Relaxed structures: BaCeO3

Films of BaCeO3 with (11-20) faces were cut to different thicknesses. Each has the bulk's composition, and bare surfaces. The in-plane lattice was held at the bulk's, and all atoms relaxed.

BaCeO3 (R-3c), relaxed in r2SCAN (VASP):
{"group": "R-3c", "cell": {"a": 6.27, "c": 15.109}, "sites": [["Ba", "6a", 0, 0, 0.25], ["Ce", "6b", 0, 0, 0], ["O", "18e", 0, 0.4293, 0.25]]}

BaCeO3 (R-3c), relaxed in PBEsol (VASP):
{"group": "R-3c", "cell": {"a": 6.229, "c": 14.969}, "sites": [["Ba", "6a", 0, 0, 0.25], ["Ce", "6b", 0, 0, 0], ["O", "18e", 0, 0.4255, 0.25]]}

The (11-20) surface of BaCeO3 (R-3c), 6.2 Å film, relaxed in r2SCAN (VASP):
20
Lattice="6.2024 0.008 0 -0.1468 8.8181 0 0 0 18.7947" pbc="T T F"
O 1.105 4.414 6.895
O 4.877 8.821 6.895
Ce 3.264 0.005 7.904
Ba -0.037 2.205 7.885
Ce 2.865 4.412 7.904
Ba -0.11 6.614 7.873
O 3.065 2.209 8.033
O 2.991 6.618 8.075
O 1.223 0.011 8.92
O 4.906 4.406 8.92
O 4.324 0.015 9.875
O 1.805 4.402 9.875
O -0.11 6.614 10.72
O -0.037 2.205 10.761
Ce 0.163 0.001 10.89
Ba 3.065 2.209 10.91
Ce 5.966 4.416 10.89
Ba 2.991 6.618 10.921
O 4.206 4.418 11.9
O 1.776 8.817 11.9

The (11-20) surface of BaCeO3 (R-3c), 6.2 Å film, relaxed in PBEsol (VASP):
20
Lattice="6.1508 -0.0002 0 -0.1572 8.7526 0 0 0 18.7947" pbc="T T F"
O 1.075 4.382 6.923
O 4.84 8.747 6.923
Ce 3.229 -0.001 7.908
Ba -0.039 2.188 7.915
Ce 2.844 4.377 7.908
Ba -0.118 6.564 7.901
O 3.036 2.188 8.06
O 2.957 6.564 8.112
O 1.204 0.011 8.925
O 4.868 4.365 8.925
O 4.28 0.011 9.87
O 1.792 4.365 9.87
O -0.039 2.188 10.735
O -0.118 6.564 10.683
Ce 0.153 -0.001 10.887
Ba 3.036 2.188 10.879
Ce 5.919 4.377 10.887
Ba 2.957 6.564 10.893
O 4.15 4.382 11.872
O 1.765 8.747 11.872

The (11-20) surface of BaCeO3 (R-3c), 9.4 Å film, relaxed in r2SCAN (VASP):
30
Lattice="6.2024 0.008 0 -0.1468 8.8181 0 0 0 21.9177" pbc="T T F"
O 1.085 4.433 6.923
O 4.897 8.802 6.923
Ce 3.233 0.008 7.861
Ba -0.037 2.205 7.896
O 3.065 2.209 7.887
Ce 2.896 4.409 7.861
Ba -0.11 6.614 7.938
O 2.991 6.618 8.055
O 1.236 0.052 9.019
O 4.893 4.365 9.019
O 4.294 0.065 9.801
O 1.835 4.353 9.801
O -0.11 6.614 10.844
Ce 0 0 10.959
Ba 3.065 2.209 10.966
Ce -0.073 4.409 10.959
Ba 2.991 6.618 10.952
O -0.037 2.205 11.074
O 4.22 4.474 12.116
O 1.762 8.762 12.116
O 1.162 4.461 12.899
O 4.82 8.774 12.899
O 3.065 2.209 13.862
Ba -0.037 2.205 13.98
Ba -0.11 6.614 14.022
O 2.991 6.618 14.031
Ce 3.16 4.417 14.057
Ce 2.822 8.818 14.057
O 1.158 0.024 14.995
O 4.971 4.393 14.995

The (11-20) surface of BaCeO3 (R-3c), 9.4 Å film, relaxed in PBEsol (VASP):
30
Lattice="6.1508 -0.0002 0 -0.1572 8.7526 0 0 0 21.9177" pbc="T T F"
O 1.055 4.414 6.961
O 4.86 8.714 6.961
Ce 3.2 0.005 7.883
Ba -0.039 2.188 7.901
O 3.036 2.188 7.861
Ce 2.872 4.371 7.883
Ba -0.118 6.564 7.972
O 2.957 6.564 8.132
O 1.218 0.083 9.027
O 4.854 4.293 9.027
O 4.245 0.093 9.818
O 1.827 4.283 9.818
O -0.118 6.564 10.774
Ba 2.957 6.564 10.943
Ce 0 0 10.959
Ba 3.036 2.188 10.974
Ce -0.079 4.376 10.959
O -0.039 2.188 11.144
O 4.166 4.469 12.1
O 1.749 8.66 12.1
O 1.139 4.459 12.891
O 4.776 8.669 12.891
O 3.036 2.188 13.786
Ba -0.039 2.188 13.945
Ce 3.122 4.381 14.035
Ba -0.118 6.564 14.016
Ce 2.793 8.747 14.035
O 2.957 6.564 14.057
O 1.134 0.038 14.956
O 4.938 4.338 14.956

The (11-20) surface of BaCeO3 (R-3c), 12.5 Å film, relaxed in r2SCAN (VASP):
40
Lattice="6.2024 0.008 0 -0.1468 8.8181 0 0 0 25.0407" pbc="T T F"
O 1.07 4.45 6.921
O 4.912 8.785 6.921
O 3.065 2.209 7.775
Ce 3.247 0.017 7.858
Ba -0.037 2.205 7.87
Ce 2.882 4.4 7.858
Ba -0.11 6.614 7.93
O 2.991 6.618 8.095
O 1.271 0.11 9.034
O 4.858 4.307 9.034
O 4.307 0.127 9.797
O 1.822 4.29 9.797
O -0.11 6.614 10.678
Ba 2.991 6.618 10.903
Ba 3.065 2.209 10.982
Ce 6.098 4.423 10.957
Ce -0.116 8.813 10.957
O -0.037 2.205 11.171
O 4.227 4.564 12.189
O 1.755 8.671 12.189
O 1.126 4.56 12.852
O 4.857 8.675 12.852
O 3.065 2.209 13.87
Ba -0.037 2.205 14.059
Ce 2.997 4.419 14.083
Ba -0.11 6.614 14.138
Ce 2.985 8.817 14.083
O 2.991 6.618 14.362
O 1.206 0.123 15.244
O 4.923 4.294 15.244
O 4.372 0.114 16.007
O 1.757 4.303 16.007
O -0.11 6.614 16.945
Ba 2.991 6.618 17.111
Ce 0.146 0.013 17.183
Ba 3.065 2.209 17.171
Ce 5.983 4.404 17.183
O -0.037 2.205 17.265
O 4.171 4.454 18.119
O 1.811 8.781 18.119

The (11-20) surface of BaCeO3 (R-3c), 12.5 Å film, relaxed in PBEsol (VASP):
40
Lattice="6.1508 -0.0002 0 -0.1572 8.7526 0 0 0 25.0407" pbc="T T F"
O 1.042 4.424 6.967
O 4.873 8.705 6.967
O 3.036 2.188 7.776
Ce 3.214 0.014 7.888
Ba -0.039 2.188 7.891
Ce 2.858 4.362 7.888
Ba -0.118 6.564 7.964
O 2.957 6.564 8.158
O 1.251 0.129 9.049
O 4.821 4.247 9.049
O 4.257 0.143 9.825
O 1.815 4.233 9.825
O -0.118 6.564 10.647
Ba 2.957 6.564 10.907
Ba 3.036 2.188 11.002
Ce 6.043 4.382 10.967
Ce -0.128 8.747 10.967
O -0.039 2.188 11.23
O 4.175 4.551 12.181
O 1.74 8.578 12.181
O 1.1 4.551 12.86
O 4.815 8.578 12.86
O 3.036 2.188 13.81
Ba -0.039 2.188 14.039
Ce 2.968 4.382 14.073
Ba -0.118 6.564 14.134
Ce 2.947 8.747 14.073
O 2.957 6.564 14.394
O 1.182 0.143 15.216
O 4.89 4.233 15.216
O 4.326 0.128 15.991
O 1.746 4.248 15.991
O -0.118 6.564 16.882
Ba 3.036 2.188 17.15
Ba 2.957 6.564 17.077
Ce 0.138 0.014 17.152
Ce 5.934 4.362 17.152
O -0.039 2.188 17.265
O 4.117 4.424 18.074
O 1.798 8.705 18.074
